Relaxed structures: CdHg3S4

A uniaxial stress strained CdHg3S4 along [1-100]. Positive strain is tensile. Indices refer to the conventional cell of the ordered crystal (R3m). On the cubic axes of the simpler crystal in which Cd and Hg aren't told apart, [1-100] is of the type <211>. The atoms and the rest of the lattice relaxed, so that the only stress is the imposed one.

CdHg3S4 (R3m), relaxed in PBEsol+D3(BJ) (SIESTA):
{"group": "R3m", "cell": {"a": 4.131, "c": 40.262}, "sites": [["Cd", "3a", 0, 0, 0.2502], ["Hg", "3a", 0, 0, 0.5007], ["Hg", "3a", 0, 0, 0.7502], ["Hg", "3a", 0, 0, 0.9995], ["S", "3a", 0, 0, 0.1879], ["S", "3a", 0, 0, 0.4378], ["S", "3a", 0, 0, 0.6873], ["S", "3a", 0, 0, 0.9365]]}

CdHg3S4 (R3m), +0.8% uniaxial strain along [1-100], relaxed in r2SCAN (VASP):
{"group": "Cm", "cell": {"a": 7.318, "b": 4.174, "c": 13.84, "beta": 99.77}, "sites": [["Cd", "2a", 0.2499, 0.5, 0.2489], ["Hg", "2a", 0.0004, 0.5, 0.4988], ["Hg", "2a", 0.0012, 0, 0.0011], ["Hg", "2a", 0.2506, 0, 0.7496], ["S", "2a", 0.0618, 0.5, 0.6872], ["S", "2a", 0.0625, 0, 0.1899], ["S", "2a", 0.3114, 0.5, 0.4362], ["S", "2a", 0.3122, 0, 0.9383]]}

CdHg3S4 (R3m), +0.8% uniaxial strain along [1-100], relaxed in PBEsol (VASP):
{"group": "Cm", "cell": {"a": 7.258, "b": 4.139, "c": 13.724, "beta": 99.77}, "sites": [["Cd", "2a", 0.25, 0.5, 0.2491], ["Hg", "2a", 0.0003, 0.5, 0.4987], ["Hg", "2a", 0.0012, 0, 0.0011], ["Hg", "2a", 0.2506, 0, 0.7496], ["S", "2a", 0.0617, 0.5, 0.6871], ["S", "2a", 0.0625, 0, 0.1899], ["S", "2a", 0.3115, 0.5, 0.4364], ["S", "2a", 0.3122, 0, 0.9382]]}

CdHg3S4 (R3m), +0.8% uniaxial strain along [1-100], relaxed in PBEsol+D3(BJ) (SIESTA):
{"group": "Cm", "cell": {"a": 7.211, "b": 4.11, "c": 13.594, "beta": 99.74}, "sites": [["Cd", "2a", 0.2499, 0.5, 0.2492], ["Hg", "2a", 0.0013, 0, 0.0014], ["Hg", "2a", 0.2507, 0, 0.7492], ["Hg", "2a", 0.4999, 0, 0.4975], ["S", "2a", 0.0617, 0.5, 0.6868], ["S", "2a", 0.0627, 0, 0.1908], ["S", "2a", 0.3115, 0.5, 0.4366], ["S", "2a", 0.3122, 0, 0.9384]]}

CdHg3S4 (R3m), +1.6% uniaxial strain along [1-100], relaxed in r2SCAN (VASP):
{"group": "Cm", "cell": {"a": 7.376, "b": 4.157, "c": 13.803, "beta": 99.52}, "sites": [["Cd", "2a", 0.25, 0.5, 0.2487], ["Hg", "2a", 0.0012, 0.5, 0.4985], ["Hg", "2a", 0.002, 0, 0.0008], ["Hg", "2a", 0.2514, 0, 0.7493], ["S", "2a", 0.0612, 0.5, 0.6875], ["S", "2a", 0.0616, 0, 0.1902], ["S", "2a", 0.311, 0.5, 0.4365], ["S", "2a", 0.3117, 0, 0.9385]]}

CdHg3S4 (R3m), +1.6% uniaxial strain along [1-100], relaxed in PBEsol (VASP):
{"group": "Cm", "cell": {"a": 7.316, "b": 4.122, "c": 13.687, "beta": 99.52}, "sites": [["Cd", "2a", 0.2502, 0.5, 0.2489], ["Hg", "2a", 0.001, 0.5, 0.4984], ["Hg", "2a", 0.0019, 0, 0.0008], ["Hg", "2a", 0.2512, 0, 0.7493], ["S", "2a", 0.0612, 0.5, 0.6874], ["S", "2a", 0.0618, 0, 0.1901], ["S", "2a", 0.311, 0.5, 0.4366], ["S", "2a", 0.3116, 0, 0.9384]]}

CdHg3S4 (R3m), +1.6% uniaxial strain along [1-100], relaxed in PBEsol+D3(BJ) (SIESTA):
{"group": "Cm", "cell": {"a": 7.269, "b": 4.09, "c": 13.554, "beta": 99.43}, "sites": [["Cd", "2a", 0.25, 0.5, 0.249], ["Hg", "2a", 0.0009, 0.5, 0.4973], ["Hg", "2a", 0.0012, 0, 0.0011], ["Hg", "2a", 0.2521, 0, 0.749], ["S", "2a", 0.0618, 0, 0.191], ["S", "2a", 0.0618, 0.5, 0.6871], ["S", "2a", 0.311, 0, 0.9386], ["S", "2a", 0.3112, 0.5, 0.4368]]}

CdHg3S4 (R3m), +2.4% uniaxial strain along [1-100], relaxed in r2SCAN (VASP):
{"group": "Cm", "cell": {"a": 7.434, "b": 4.139, "c": 13.766, "beta": 99.29}, "sites": [["Cd", "2a", 0.2502, 0.5, 0.2485], ["Hg", "2a", 0.0019, 0.5, 0.4982], ["Hg", "2a", 0.0027, 0, 0.0006], ["Hg", "2a", 0.252, 0, 0.749], ["S", "2a", 0.0606, 0.5, 0.6877], ["S", "2a", 0.061, 0, 0.1905], ["S", "2a", 0.3104, 0.5, 0.4367], ["S", "2a", 0.3111, 0, 0.9387]]}

CdHg3S4 (R3m), +2.4% uniaxial strain along [1-100], relaxed in PBEsol (VASP):
{"group": "Cm", "cell": {"a": 7.373, "b": 4.105, "c": 13.651, "beta": 99.29}, "sites": [["Cd", "2a", 0.2506, 0.5, 0.2487], ["Hg", "2a", 0.0016, 0.5, 0.4981], ["Hg", "2a", 0.0025, 0, 0.0006], ["Hg", "2a", 0.2518, 0, 0.7491], ["S", "2a", 0.0607, 0.5, 0.6876], ["S", "2a", 0.0612, 0, 0.1904], ["S", "2a", 0.3105, 0.5, 0.4369], ["S", "2a", 0.3112, 0, 0.9387]]}

CdHg3S4 (R3m), +2.4% uniaxial strain along [1-100], relaxed in PBEsol+D3(BJ) (SIESTA):
{"group": "Cm", "cell": {"a": 7.326, "b": 4.071, "c": 13.512, "beta": 99.14}, "sites": [["Cd", "2a", 0.2503, 0.5, 0.2488], ["Hg", "2a", 0.001, 0.5, 0.497], ["Hg", "2a", 0.0023, 0, 0.0008], ["Hg", "2a", 0.2528, 0, 0.7487], ["S", "2a", 0.0612, 0, 0.1913], ["S", "2a", 0.0613, 0.5, 0.6874], ["S", "2a", 0.3103, 0.5, 0.4371], ["S", "2a", 0.3109, 0, 0.9389]]}

CdHg3S4 (R3m), +2.4% uniaxial strain along [1-100], other dimensions held, relaxed in r2SCAN (VASP):
{"group": "Cm", "cell": {"a": 7.434, "b": 4.192, "c": 13.886, "beta": 100.28}, "sites": [["Cd", "2a", 0.2501, 0.5, 0.2485], ["Hg", "2a", 0.002, 0.5, 0.4983], ["Hg", "2a", 0.0025, 0, 0.0006], ["Hg", "2a", 0.2521, 0, 0.7491], ["S", "2a", 0.0608, 0.5, 0.6877], ["S", "2a", 0.0609, 0, 0.1904], ["S", "2a", 0.3106, 0.5, 0.4367], ["S", "2a", 0.3111, 0, 0.9387]]}

CdHg3S4 (R3m), +2.4% uniaxial strain along [1-100], other dimensions held, relaxed in PBEsol (VASP):
{"group": "Cm", "cell": {"a": 7.373, "b": 4.157, "c": 13.77, "beta": 100.28}, "sites": [["Cd", "2a", 0.2506, 0.5, 0.2487], ["Hg", "2a", 0.0014, 0.5, 0.4982], ["Hg", "2a", 0.0025, 0, 0.0006], ["Hg", "2a", 0.2519, 0, 0.749], ["S", "2a", 0.0607, 0.5, 0.6876], ["S", "2a", 0.0613, 0, 0.1903], ["S", "2a", 0.3104, 0.5, 0.4369], ["S", "2a", 0.3112, 0, 0.9386]]}

CdHg3S4 (R3m), +2.4% uniaxial strain along [1-100], other dimensions held, relaxed in PBEsol+D3(BJ) (SIESTA):
{"group": "Cm", "cell": {"a": 7.326, "b": 4.13, "c": 13.643, "beta": 100.31}, "sites": [["Cd", "2a", 0.2502, 0.5, 0.2488], ["Hg", "2a", 0.0011, 0.5, 0.497], ["Hg", "2a", 0.0021, 0, 0.0006], ["Hg", "2a", 0.2529, 0, 0.7486], ["S", "2a", 0.061, 0, 0.1912], ["S", "2a", 0.0614, 0.5, 0.6875], ["S", "2a", 0.3105, 0.5, 0.4373], ["S", "2a", 0.3108, 0, 0.9389]]}
